Crystal record: In2Au3Sn2 (C2/m)

This crystal was modelled from In2Cu3Sn2 (C2/m; itself made from In by substitution) by replacing Cu by Au.

Method
PBE: plane-wave DFT (VASP), gave the structure

Computing times, on virtual CPUs of a shared server
Method | k-points | One run
PBE (VASP) | 13×13×3 | 2.1 min on 8 CPUs
One run is the wall time to compute the 7-atom cell from scratch, at fixed geometry with those k-points, plus any analysis of its bands, orbitals and charges, which differs between methods.

The cell's proportions changed by 23% as it relaxed. A machine-learned potential finds that this structure, once disturbed, distorts and gains at least 24 meV per atom. The density of states is a broadened average over interpolated bands, and can be 20% or more from the value at the Fermi level itself.

Structure
Monoclinic, C2/m (No. 12), with a = 6.518 Å, b = 3.883 Å, c = 13.653 Å, β = 99.9°
Au 4i (0.076, 0, 0.2235), 2d (0, 1/2, 1/2)
In 4i (0.366, 0, 0.0886)
Sn 4i (0.213, 0, 0.6387)

Stability
The machine-learned potential PET-OMat-S relaxes the crystal into a higher symmetry, or very nearly so.

Properties
Property | PBE
Formation energy (eV/atom) | −0.135
Volume per atom (Å³) | 24.32
Density of states at E_F (states/eV per atom) | 0.46

It has no band gap in PBE. Local-orbital AM05 in the program SIESTA has no result, as it relaxes the crystal to another structure.